Cubic Eu3Rh3Sb4 from first principles

The starting structure is that of Pr3Au3Bi4 (I-43d), with Pr replaced by Eu, Bi replaced by Sb, and Au replaced by Rh.

Method
VASP relaxed the atoms and the lattice in PBE+U, with PBE PAW potentials (Rh_pv, Sb, Eu), a 520 eV cutoff, Gaussian smearing of 0.1 eV, U = 6 eV on Eu f and 4×4×4 k-points along the computed cell's own vectors. The spins are collinear and spin–orbit coupling is left out, so no moment has an orbital part. An atom's moment is the part within a sphere round it, so the atoms' moments needn't add up to the cell's. In a test, a search of spin orders like the one below ended with antiparallel spins for three in four known antiferromagnets, and with parallel ones for seven in eight ferromagnets.

Computing times, on virtual CPUs of a shared server
Method | k-points | Work | Runs | Total CPU time
PBE+U (VASP) | 4×4×4 | 1 cell of 20 atoms, relaxed | 6 | 87 h
A total includes any relaxation, mostly from another method's geometry, and further runs for band edges, spin states, other properties or references, whose cells and meshes can differ.

The PBE+U formation energy is against the pure elements, each relaxed by the same method, and has no fitted corrections. In a test on known compounds, such values lay typically 0.05 eV per atom from measured enthalpies, and over 0.18 in one case of ten. It doesn't show whether the crystal is stable against other compounds.

Results
Net spin moment of the 20-atom cell: PBE+U gives 0.00 μB
Formation energy: PBE+U gives −0.630 eV/atom
Volume: PBE+U gives 25.10 Å³ per atom

In PBE+U the state given has antiparallel spins that cancel, and no gap or one of under 0.1 eV. Its spins started with sizes of 7 μB on Eu. The crystal was first relaxed from a start with parallel spins, and two other patterns of signs were then tried at that geometry. The lower lay 1 meV per atom of Eu below the first state, so it was relaxed in its turn and is the one given. The first had parallel spins, with a net moment of 42.52 μB for this cell. So small a difference leaves the true order open. The relaxation kept the symmetry of the atoms and their starting spins. Any distortions of under 0.02 Å were then averaged out.

Structure
The crystal is cubic (I-43d). Its 20-atom cell in JSON:
{"lattice_angstrom": [[-5.007, 5.007, 5.007], [5.007, -5.007, 5.007], [5.007, 5.007, -5.007]], "species": ["Rh", "Rh", "Rh", "Rh", "Rh", "Rh", "Sb", "Sb", "Sb", "Sb", "Sb", "Sb", "Sb", "Sb", "Eu", "Eu", "Eu", "Eu", "Eu", "Eu"], "fractional": [[0.375, 0.25, 0.625], [0.125, 0.75, 0.875], [0.25, 0.625, 0.375], [0.75, 0.875, 0.125], [0.625, 0.375, 0.25], [0.875, 0.125, 0.75], [0.6404, 0.5, 0.0], [0.5, 0.0, 0.6404], [0.0, 0.6404, 0.5], [0.8596, 0.8596, 0.8596], [0.5, 0.0, 0.1404], [0.1404, 0.5, 0.0], [0.0, 0.1404, 0.5], [0.3596, 0.3596, 0.3596], [0.875, 0.25, 0.125], [0.625, 0.75, 0.375], [0.25, 0.125, 0.875], [0.75, 0.375, 0.625], [0.125, 0.875, 0.25], [0.375, 0.625, 0.75]]}

Spin moments in μB, in the same order of atoms:
PBE+U: 0.01 0.01 0.00 0.00 −0.01 −0.01 0.00 0.00 0.00 0.00 0.00 0.00 0.00 0.00 6.71 6.71 6.70 −6.70 −6.71 −6.71